Relaxed structures: TiAg

Superlattices of TiAg and HfAg were built with (100) interfaces. Each has n planes of Ti and then n of Hf, and n was varied. Each stands free: its atoms and lattice relaxed, so the two kinds of layer share one in-plane lattice. The two pure crystals are given unstrained, in the same structure.

HfTiAg2 (P4mm), 1 + 1 superlattice, relaxed in r2SCAN (VASP):
{"group": "P4mm", "cell": {"a": 3.01, "c": 8.123}, "sites": [["Ag", "1a", 0, 0, 0.6278], ["Ag", "1b", 0.5, 0.5, 0.3842], ["Hf", "1a", 0, 0, 0.1163], ["Ti", "1b", 0.5, 0.5, 0.8717]]}

HfTiAg2 (P4mm), 1 + 1 superlattice, relaxed in PBEsol (VASP):
{"group": "P4mm", "cell": {"a": 2.984, "c": 8.002}, "sites": [["Ag", "1a", 0, 0, 0.6277], ["Ag", "1b", 0.5, 0.5, 0.3853], ["Hf", "1a", 0, 0, 0.1168], ["Ti", "1b", 0.5, 0.5, 0.8701]]}

HfTiAg2 (P21/m), 2 + 2 superlattice, relaxed in PBEsol (VASP):
{"group": "P2_1/m", "cell": {"a": 5.965, "b": 2.984, "c": 8.032, "beta": 90.17}, "sites": [["Ag", "2e", 0.1163, 0.75, 0.3766], ["Ag", "2e", 0.3675, 0.25, 0.6178], ["Hf", "2e", 0.3739, 0.25, 0.1294], ["Ti", "2e", 0.1235, 0.75, 0.8829]]}

HfTiAg2 (Pmm2), 3 + 3 superlattice, relaxed in PBEsol (VASP):
{"group": "Pmm2", "cell": {"a": 3.308, "b": 9.941, "c": 6.417}, "sites": [["Ag", "1b", 0, 0.5, 0.6357], ["Ag", "1c", 0.5, 0, 0.3896], ["Ag", "2g", 0, 0.1813, 0.6193], ["Ag", "2h", 0.5, 0.3478, 0.3748], ["Hf", "1c", 0.5, 0, 0.852], ["Hf", "2g", 0, 0.1718, 0.1384], ["Ti", "1b", 0, 0.5, 0.1199], ["Ti", "2h", 0.5, 0.3382, 0.8689]]}

HfTiAg2 (P21/m), 4 + 4 superlattice, relaxed in r2SCAN (VASP):
{"group": "P2_1/m", "cell": {"a": 6.506, "b": 3.332, "c": 13.334, "beta": 90.04}, "sites": [["Ag", "2e", 0.3665, 0.75, 0.9426], ["Ag", "2e", 0.3777, 0.75, 0.7006], ["Ag", "2e", 0.3781, 0.75, 0.1745], ["Ag", "2e", 0.3889, 0.75, 0.4321], ["Hf", "2e", 0.1375, 0.25, 0.3053], ["Hf", "2e", 0.1444, 0.25, 0.5642], ["Ti", "2e", 0.1229, 0.25, 0.0608], ["Ti", "2e", 0.1313, 0.25, 0.8197]]}

HfTiAg2 (P21/m), 4 + 4 superlattice, relaxed in PBEsol (VASP):
{"group": "P2_1/m", "cell": {"a": 6.417, "b": 3.31, "c": 13.238, "beta": 90.04}, "sites": [["Ag", "2e", 0.366, 0.75, 0.9429], ["Ag", "2e", 0.3777, 0.75, 0.7012], ["Ag", "2e", 0.3781, 0.75, 0.1738], ["Ag", "2e", 0.3889, 0.75, 0.4319], ["Hf", "2e", 0.1378, 0.25, 0.3047], ["Hf", "2e", 0.145, 0.25, 0.5644], ["Ti", "2e", 0.123, 0.25, 0.0607], ["Ti", "2e", 0.132, 0.25, 0.8201]]}
